Relaxed structures: ZnGa2O4

In ZnGa2O4, one Zn atom in 8 was replaced by B or Cd. All runs used one cell of 56 atoms, in which the atoms and the lattice relaxed.

ZnGa2O4 (Fd-3m), relaxed in r2SCAN+D3(BJ)-ATM:
{"group": "Fd-3m", "origin": 2, "cell": {"a": 8.313}, "sites": [["Ga", "16d", 0, 0, 0.5], ["O", "32e", 0.0115, 0.0115, 0.7385], ["Zn", "8a", 0.125, 0.125, 0.125]]}

ZnGa2O4 (Fd-3m), relaxed in r2SCAN0:
{"group": "Fd-3m", "origin": 2, "cell": {"a": 8.271}, "sites": [["Ga", "16d", 0, 0, 0.5], ["O", "32e", 0.0119, 0.0119, 0.7381], ["Zn", "8a", 0.125, 0.125, 0.125]]}

B substituting for Zn in ZnGa2O4 (Fd-3m), 1 in 8, relaxed in r2SCAN:
{"group": "P-43m", "cell": {"a": 8.293}, "sites": [["B", "1a", 0, 0, 0], ["Ga", "4e", 0.3737, 0.3737, 0.6263], ["Ga", "12i", 0.1209, 0.1209, 0.6292], ["O", "4e", 0.1095, 0.1095, 0.8905], ["O", "4e", 0.3863, 0.3863, 0.3863], ["O", "12i", 0.1141, 0.1141, 0.3877], ["O", "12i", 0.133, 0.3574, 0.6426], ["Zn", "3c", 0, 0.5, 0.5], ["Zn", "4e", 0.2493, 0.2493, 0.2493]]}

B substituting for Zn in ZnGa2O4 (Fd-3m), 1 in 8, relaxed in PBEsol:
{"group": "P-43m", "cell": {"a": 8.304}, "sites": [["B", "1a", 0, 0, 0], ["Ga", "4e", 0.3738, 0.3738, 0.6262], ["Ga", "12i", 0.1209, 0.1209, 0.6294], ["O", "4e", 0.1093, 0.1093, 0.8907], ["O", "4e", 0.3861, 0.3861, 0.3861], ["O", "12i", 0.1144, 0.1144, 0.3875], ["O", "12i", 0.1328, 0.3579, 0.6421], ["Zn", "3c", 0, 0.5, 0.5], ["Zn", "4e", 0.2494, 0.2494, 0.2494]]}

B substituting for Zn in ZnGa2O4 (Fd-3m), 1 in 8, relaxed in r2SCAN+D3(BJ)-ATM:
{"group": "P-43m", "cell": {"a": 8.278}, "sites": [["B", "1a", 0, 0, 0], ["Ga", "4e", 0.3737, 0.3737, 0.6263], ["Ga", "12i", 0.1209, 0.1209, 0.6292], ["O", "4e", 0.1096, 0.1096, 0.8904], ["O", "4e", 0.3863, 0.3863, 0.3863], ["O", "12i", 0.1142, 0.1142, 0.3877], ["O", "12i", 0.1329, 0.3575, 0.6425], ["Zn", "3c", 0, 0.5, 0.5], ["Zn", "4e", 0.2493, 0.2493, 0.2493]]}

B substituting for Zn in ZnGa2O4 (Fd-3m), 1 in 8, relaxed in HSE06:
{"group": "P-43m", "cell": {"a": 8.301}, "sites": [["B", "1a", 0, 0, 0], ["Ga", "4e", 0.3737, 0.3737, 0.6263], ["Ga", "12i", 0.1208, 0.1208, 0.6292], ["O", "4e", 0.1092, 0.1092, 0.8908], ["O", "4e", 0.3866, 0.3866, 0.3866], ["O", "12i", 0.1137, 0.1137, 0.388], ["O", "12i", 0.1331, 0.3568, 0.6432], ["Zn", "3c", 0, 0.5, 0.5], ["Zn", "4e", 0.2491, 0.2491, 0.2491]]}

Cd substituting for Zn in ZnGa2O4 (Fd-3m), 1 in 8, relaxed in r2SCAN:
{"group": "P-43m", "cell": {"a": 8.365}, "sites": [["Cd", "1a", 0, 0, 0], ["Ga", "4e", 0.3756, 0.3756, 0.6244], ["Ga", "12i", 0.1272, 0.1272, 0.6215], ["O", "4e", 0.1458, 0.1458, 0.8542], ["O", "4e", 0.3868, 0.3868, 0.3868], ["O", "12i", 0.1128, 0.1128, 0.3857], ["O", "12i", 0.138, 0.3656, 0.6344], ["Zn", "3c", 0, 0.5, 0.5], ["Zn", "4e", 0.2506, 0.2506, 0.2506]]}

Cd substituting for Zn in ZnGa2O4 (Fd-3m), 1 in 8, relaxed in PBEsol:
{"group": "P-43m", "cell": {"a": 8.375}, "sites": [["Cd", "1a", 0, 0, 0], ["Ga", "4e", 0.3756, 0.3756, 0.6244], ["Ga", "12i", 0.1271, 0.1271, 0.6215], ["O", "4e", 0.1454, 0.1454, 0.8546], ["O", "4e", 0.3865, 0.3865, 0.3865], ["O", "12i", 0.1131, 0.1131, 0.3854], ["O", "12i", 0.1376, 0.3658, 0.6342], ["Zn", "3c", 0, 0.5, 0.5], ["Zn", "4e", 0.2505, 0.2505, 0.2505]]}

Cd substituting for Zn in ZnGa2O4 (Fd-3m), 1 in 8, relaxed in r2SCAN+D3(BJ)-ATM:
{"group": "P-43m", "cell": {"a": 8.349}, "sites": [["Cd", "1a", 0, 0, 0], ["Ga", "4e", 0.3756, 0.3756, 0.6244], ["Ga", "12i", 0.1272, 0.1272, 0.6215], ["O", "4e", 0.1458, 0.1458, 0.8542], ["O", "4e", 0.3867, 0.3867, 0.3867], ["O", "12i", 0.1129, 0.1129, 0.3856], ["O", "12i", 0.1379, 0.3657, 0.6343], ["Zn", "3c", 0, 0.5, 0.5], ["Zn", "4e", 0.2506, 0.2506, 0.2506]]}

Cd substituting for Zn in ZnGa2O4 (Fd-3m), 1 in 8, relaxed in r2SCAN0:
{"group": "P-43m", "cell": {"a": 8.307}, "sites": [["Cd", "1a", 0, 0, 0], ["Ga", "4e", 0.3756, 0.3756, 0.6244], ["Ga", "12i", 0.1271, 0.1271, 0.6216], ["O", "4e", 0.1459, 0.1459, 0.8541], ["O", "4e", 0.387, 0.387, 0.387], ["O", "12i", 0.1126, 0.1126, 0.386], ["O", "12i", 0.1382, 0.3653, 0.6347], ["Zn", "3c", 0, 0.5, 0.5], ["Zn", "4e", 0.2506, 0.2506, 0.2506]]}

Cd substituting for Zn in ZnGa2O4 (Fd-3m), 1 in 8, relaxed in HSE06:
{"group": "P-43m", "cell": {"a": 8.371}, "sites": [["Cd", "1a", 0, 0, 0], ["Ga", "4e", 0.3756, 0.3756, 0.6244], ["Ga", "12i", 0.1271, 0.1271, 0.6216], ["O", "4e", 0.1457, 0.1457, 0.8543], ["O", "4e", 0.3871, 0.3871, 0.3871], ["O", "12i", 0.1126, 0.1126, 0.3861], ["O", "12i", 0.1382, 0.3652, 0.6348], ["Zn", "3c", 0, 0.5, 0.5], ["Zn", "4e", 0.2506, 0.2506, 0.2506]]}
